Relaxed structures: Pt2NiAg2Cu7

Biaxial strain was applied to Pt2NiAg2Cu7 in the (001) plane. Positive strain is tensile. Indices refer to the conventional cell of the ordered crystal (Pmmm). On the tetragonal axes of the simpler crystal in which Cu and Ag aren't told apart, (001) is of the type {001}. The atoms and the rest of the lattice relaxed, so that the only stress is the imposed one.

Pt2NiAg2Cu7 (Pmmm), relaxed in PBE (SIESTA):
{"group": "Pmmm", "cell": {"a": 3.674, "b": 3.873, "c": 11.39}, "sites": [["Ag", "1e", 0, 0.5, 0], ["Ag", "1h", 0.5, 0.5, 0.5], ["Cu", "1b", 0.5, 0, 0], ["Cu", "2r", 0, 0.5, 0.3352], ["Cu", "2s", 0.5, 0, 0.339], ["Cu", "2t", 0.5, 0.5, 0.178], ["Ni", "1c", 0, 0, 0.5], ["Pt", "2q", 0, 0, 0.177]]}

Pt2NiAg2Cu7 (Pmmm), -1.2% biaxial strain in the (001) plane, relaxed in PBEsol (VASP):
{"group": "Pmmm", "cell": {"a": 3.57, "b": 3.749, "c": 11.391}, "sites": [["Ag", "1e", 0, 0.5, 0], ["Ag", "1h", 0.5, 0.5, 0.5], ["Cu", "1b", 0.5, 0, 0], ["Cu", "2r", 0, 0.5, 0.3359], ["Cu", "2s", 0.5, 0, 0.3394], ["Cu", "2t", 0.5, 0.5, 0.1777], ["Ni", "1c", 0, 0, 0.5], ["Pt", "2q", 0, 0, 0.1761]]}

Pt2NiAg2Cu7 (Pmmm), -1.2% biaxial strain in the (001) plane, relaxed in PBE (SIESTA):
{"group": "Pmmm", "cell": {"a": 3.63, "b": 3.827, "c": 11.584}, "sites": [["Ag", "1e", 0, 0.5, 0], ["Ag", "1h", 0.5, 0.5, 0.5], ["Cu", "1b", 0.5, 0, 0], ["Cu", "2r", 0, 0.5, 0.3351], ["Cu", "2s", 0.5, 0, 0.3387], ["Cu", "2t", 0.5, 0.5, 0.1776], ["Ni", "1c", 0, 0, 0.5], ["Pt", "2q", 0, 0, 0.1765]]}

Pt2NiAg2Cu7 (Pmmm), -2.4% biaxial strain in the (001) plane, relaxed in PBEsol (VASP):
{"group": "Pmmm", "cell": {"a": 3.527, "b": 3.703, "c": 11.574}, "sites": [["Ag", "1e", 0, 0.5, 0], ["Ag", "1h", 0.5, 0.5, 0.5], ["Cu", "1b", 0.5, 0, 0], ["Cu", "2r", 0, 0.5, 0.3359], ["Cu", "2s", 0.5, 0, 0.3392], ["Cu", "2t", 0.5, 0.5, 0.1776], ["Ni", "1c", 0, 0, 0.5], ["Pt", "2q", 0, 0, 0.1757]]}

Pt2NiAg2Cu7 (Pmmm), -2.4% biaxial strain in the (001) plane, relaxed in PBE (SIESTA):
{"group": "Pmmm", "cell": {"a": 3.586, "b": 3.78, "c": 11.772}, "sites": [["Ag", "1e", 0, 0.5, 0], ["Ag", "1h", 0.5, 0.5, 0.5], ["Cu", "1b", 0.5, 0, 0], ["Cu", "2r", 0, 0.5, 0.3351], ["Cu", "2s", 0.5, 0, 0.3385], ["Cu", "2t", 0.5, 0.5, 0.1772], ["Ni", "1c", 0, 0, 0.5], ["Pt", "2q", 0, 0, 0.1761]]}

Pt2NiAg2Cu7 (Pmmm), -3.6% biaxial strain in the (001) plane, relaxed in PBEsol (VASP):
{"group": "Pmmm", "cell": {"a": 3.483, "b": 3.657, "c": 11.756}, "sites": [["Ag", "1e", 0, 0.5, 0], ["Ag", "1h", 0.5, 0.5, 0.5], ["Cu", "1b", 0.5, 0, 0], ["Cu", "2r", 0, 0.5, 0.3359], ["Cu", "2s", 0.5, 0, 0.3391], ["Cu", "2t", 0.5, 0.5, 0.1775], ["Ni", "1c", 0, 0, 0.5], ["Pt", "2q", 0, 0, 0.1754]]}

Pt2NiAg2Cu7 (Pmmm), -3.6% biaxial strain in the (001) plane, relaxed in PBE (SIESTA):
{"group": "Pmmm", "cell": {"a": 3.542, "b": 3.734, "c": 11.962}, "sites": [["Ag", "1e", 0, 0.5, 0], ["Ag", "1h", 0.5, 0.5, 0.5], ["Cu", "1b", 0.5, 0, 0], ["Cu", "2r", 0, 0.5, 0.335], ["Cu", "2s", 0.5, 0, 0.3382], ["Cu", "2t", 0.5, 0.5, 0.1768], ["Ni", "1c", 0, 0, 0.5], ["Pt", "2q", 0, 0, 0.1757]]}

Pt2NiAg2Cu7 (Pmmm), -3.6% biaxial strain in the (001) plane, other dimensions held, relaxed in PBEsol (VASP):
{"group": "Pmmm", "cell": {"a": 3.483, "b": 3.657, "c": 11.203}, "sites": [["Ag", "1e", 0, 0.5, 0], ["Ag", "1h", 0.5, 0.5, 0.5], ["Cu", "1b", 0.5, 0, 0], ["Cu", "2r", 0, 0.5, 0.3367], ["Cu", "2s", 0.5, 0, 0.3401], ["Cu", "2t", 0.5, 0.5, 0.1778], ["Ni", "1c", 0, 0, 0.5], ["Pt", "2q", 0, 0, 0.176]]}

Pt2NiAg2Cu7 (Pmmm), -3.6% biaxial strain in the (001) plane, other dimensions held, relaxed in PBE (SIESTA):
{"group": "Pmmm", "cell": {"a": 3.542, "b": 3.734, "c": 11.39}, "sites": [["Ag", "1e", 0, 0.5, 0], ["Ag", "1h", 0.5, 0.5, 0.5], ["Cu", "1b", 0.5, 0, 0], ["Cu", "2r", 0, 0.5, 0.3359], ["Cu", "2s", 0.5, 0, 0.3394], ["Cu", "2t", 0.5, 0.5, 0.1777], ["Ni", "1c", 0, 0, 0.5], ["Pt", "2q", 0, 0, 0.1762]]}
